Relaxed structures: V5Al

In V5Al, one V atom in 20 (site 2 of 3) was replaced by Ti or Ta. All runs used one cell of 24 atoms, in which the atoms and the lattice relaxed.

V5Al (C2/m), relaxed in r2SCAN:
{"group": "C2/m", "cell": {"a": 4.318, "b": 12.375, "c": 3.048, "beta": 90.01}, "sites": [["Al", "2d", 0, 0.5, 0.5], ["V", "2a", 0, 0, 0], ["V", "4g", 0, 0.3206, 0], ["V", "4h", 0, 0.162, 0.5]]}

V5Al (started in C2/m), relaxed in PBEsol:
{"group": "Cmmm", "cell": {"a": 4.291, "b": 12.282, "c": 3.028}, "sites": [["Al", "2c", 0, 0.5, 0.5], ["V", "2a", 0, 0, 0], ["V", "4i", 0, 0.3205, 0], ["V", "4j", 0, 0.1623, 0.5]]}

V5Al (C2/m), relaxed in HSE06:
{"group": "C2/m", "cell": {"a": 4.333, "b": 12.256, "c": 3.032, "beta": 90.01}, "sites": [["Al", "2d", 0, 0.5, 0.5], ["V", "2a", 0, 0, 0], ["V", "4g", 0, 0.3182, 0], ["V", "4h", 0, 0.1623, 0.5]]}

V5Al (C2/m), relaxed in HISS:
{"group": "C2/m", "cell": {"a": 4.33, "b": 12.164, "c": 3.029, "beta": 90.02}, "sites": [["Al", "2d", 0, 0.5, 0.5], ["V", "2a", 0, 0, 0], ["V", "4g", 0, 0.3177, 0], ["V", "4h", 0, 0.1624, 0.5]]}

Ti substituting for V (site 2 of 3) in V5Al (C2/m), 1 in 20, relaxed in r2SCAN:
24
Lattice="-2.1699 -6.2053 -3.0571 -2.1699 6.2053 -3.0571 4.3394 0 -6.1138" pbc="T T T"
V 2.168 -2.23 -9.168
V 0 -0.006 -9.171
V 2.162 2.233 -9.158
V 0.03 -2.015 -7.661
Al -2.171 0.037 -7.674
V 2.17 -4.196 -7.64
Al 2.171 -0.001 -7.637
V -0.001 2.009 -7.645
V 2.139 4.19 -7.624
V 0.007 -3.972 -6.127
Ti -2.17 -2.207 -6.114
V 2.17 -2.233 -6.114
V -4.334 -0.002 -6.111
V -0.006 -0.002 -6.117
V -2.17 2.232 -6.114
V 2.17 2.227 -6.114
V 0.001 3.975 -6.117
V -2.17 -4.231 -4.554
V 0.03 -2.014 -4.568
Al -2.169 0.037 -4.554
Al 2.168 -0.001 -4.591
V 0 1.974 -4.617
V -2.2 4.192 -4.603
V 0 0.005 -3.057

Ti substituting for V (site 2 of 3) in V5Al (C2/m), 1 in 20, relaxed in PBEsol:
24
Lattice="-2.1554 -6.1568 -3.0365 -2.1554 6.1568 -3.0365 4.3112 0 -6.0733" pbc="T T T"
V 2.155 -2.213 -9.105
V 0 -0.006 -9.11
V 2.148 2.217 -9.097
V 2.156 -4.161 -7.589
V 0.03 -2.001 -7.609
Al -2.157 0.036 -7.623
Al 2.157 -0.001 -7.586
V 0 1.996 -7.594
V 2.126 4.155 -7.574
V 0.008 -3.939 -6.086
Ti -2.155 -2.191 -6.073
V 2.156 -2.215 -6.073
V -4.303 -0.003 -6.07
V -0.008 -0.003 -6.076
V -2.155 2.213 -6.073
V 2.156 2.21 -6.073
V 0.001 3.943 -6.078
Al 2.154 -0.001 -4.561
V 0 1.963 -4.585
V -2.185 4.156 -4.571
V -2.156 -4.194 -4.525
V 0.03 -2 -4.539
Al -2.154 0.036 -4.523
V 0 0.003 -3.037

Ti substituting for V (site 2 of 3) in V5Al (C2/m), 1 in 20, relaxed in HSE06:
24
Lattice="-2.176 -6.1497 -3.044 -2.176 6.1497 -3.044 4.3498 0 -6.0865" pbc="T T T"
V 2.172 -2.241 -9.131
V -0.002 -0.003 -9.131
V 2.169 2.237 -9.116
V 2.175 -4.153 -7.604
V 0.025 -2.007 -7.629
Al -2.18 0.041 -7.64
Al 2.178 -0.003 -7.603
V -0.002 1.997 -7.614
V 2.147 4.143 -7.589
V 0.004 -3.912 -6.101
Ti -2.176 -2.201 -6.088
V 2.174 -2.246 -6.087
V -4.349 0 -6.083
V -0.004 0 -6.093
V -2.176 2.247 -6.088
V 2.174 2.239 -6.087
V 0.001 3.909 -6.087
Al 2.171 -0.003 -4.571
V -0.001 1.956 -4.599
V -2.203 4.148 -4.582
V -2.176 -4.194 -4.532
V 0.026 -2.002 -4.549
Al -2.173 0.041 -4.535
V -0.001 0.007 -3.044

Ta substituting for V (site 2 of 3) in V5Al (C2/m), 1 in 20, relaxed in r2SCAN:
24
Lattice="-2.1645 -6.2333 -3.068 -2.1645 6.2333 -3.068 4.3283 0 -6.1355" pbc="T T T"
V 2.162 -2.24 -9.192
V 0 0.012 -9.204
V 2.148 2.233 -9.185
V 2.165 -4.22 -7.667
V 0.041 -2.022 -7.699
Al 2.166 -0.005 -7.652
Al -2.167 0.055 -7.733
V -0.002 2.013 -7.672
V 2.123 4.212 -7.64
V 0.016 -4.001 -6.154
Ta -2.165 -2.172 -6.136
V 2.164 -2.243 -6.136
V -4.301 -0.018 -6.131
V -0.028 -0.018 -6.141
V -2.165 2.222 -6.136
V 2.164 2.229 -6.136
V 0.001 3.994 -6.147
V -2.164 -4.258 -4.562
V 0.04 -2.023 -4.575
Al 2.162 -0.005 -4.619
V 0 1.975 -4.642
V -2.205 4.21 -4.629
Al -2.162 0.055 -4.539
V 0 0.011 -3.068

Ta substituting for V (site 2 of 3) in V5Al (C2/m), 1 in 20, relaxed in PBEsol:
24
Lattice="-2.148 -6.1888 -3.0488 -2.148 6.1888 -3.0488 4.2961 0 -6.0977" pbc="T T T"
V 2.147 -2.225 -9.134
V 0 0.014 -9.146
V 2.132 2.217 -9.127
V 0.042 -2.01 -7.651
Al -2.15 0.056 -7.688
V 2.149 -4.187 -7.619
Al 2.15 -0.005 -7.604
V 0 2.002 -7.625
V 2.107 4.179 -7.593
V 0.016 -3.972 -6.117
Ta -2.148 -2.155 -6.098
V 2.148 -2.225 -6.098
V -4.265 -0.016 -6.094
V -0.031 -0.016 -6.101
V -2.148 2.204 -6.098
V 2.148 2.212 -6.098
V 0.001 3.964 -6.11
Al 2.146 -0.005 -4.591
V 0.001 1.963 -4.613
V -2.189 4.176 -4.599
V -2.149 -4.226 -4.534
V 0.041 -2.013 -4.548
Al -2.146 0.056 -4.507
V 0 0.01 -3.049

Ta substituting for V (site 2 of 3) in V5Al (C2/m), 1 in 20, relaxed in HSE06:
24
Lattice="-2.1755 -6.1828 -3.0469 -2.1755 6.1828 -3.0469 4.3502 0 -6.0932" pbc="T T T"
V 2.175 -2.255 -9.123
V -0.001 0.012 -9.14
V 2.149 2.239 -9.127
Al -2.179 0.061 -7.676
V 2.177 -4.183 -7.614
V 0.039 -2.015 -7.645
Al 2.178 -0.004 -7.603
V -0.003 1.999 -7.62
V 2.135 4.168 -7.588
V 0.025 -3.944 -6.107
V 2.175 -2.255 -6.093
Ta -2.176 -2.169 -6.094
V -4.33 -0.021 -6.089
V -0.021 -0.021 -6.098
V -2.176 2.247 -6.094
V 2.175 2.242 -6.093
V -0.001 3.928 -6.111
Al 2.172 -0.004 -4.584
V -0.001 1.96 -4.616
V -2.215 4.172 -4.598
V -2.175 -4.223 -4.524
V 0.039 -2.011 -4.542
Al -2.172 0.061 -4.511
V 0 0.018 -3.047

Ta substituting for V (site 2 of 3) in V5Al (C2/m), 1 in 20, relaxed in HISS:
24
Lattice="-2.1765 -6.1292 -3.0491 -2.1765 6.1292 -3.0491 4.3492 0 -6.0955" pbc="T T T"
V 2.177 -2.24 -9.12
V -0.003 0.005 -9.145
V 2.126 2.229 -9.136
V 0.036 -2 -7.65
Al -2.18 0.062 -7.678
V 2.176 -4.154 -7.62
Al 2.174 0.001 -7.607
V -0.005 1.975 -7.621
V 2.135 4.129 -7.591
V 0.045 -3.9 -6.105
V 2.174 -2.251 -6.096
Ta -2.177 -2.159 -6.097
V -4.335 -0.02 -6.099
V -0.02 -0.02 -6.096
V -2.177 2.24 -6.097
V 2.174 2.233 -6.096
V -0.007 3.889 -6.121
Al 2.174 0.001 -4.585
V -0.002 1.943 -4.621
V -2.215 4.137 -4.604
V -2.177 -4.186 -4.525
V 0.037 -1.992 -4.542
Al -2.175 0.062 -4.517
V -0.001 0.015 -3.048
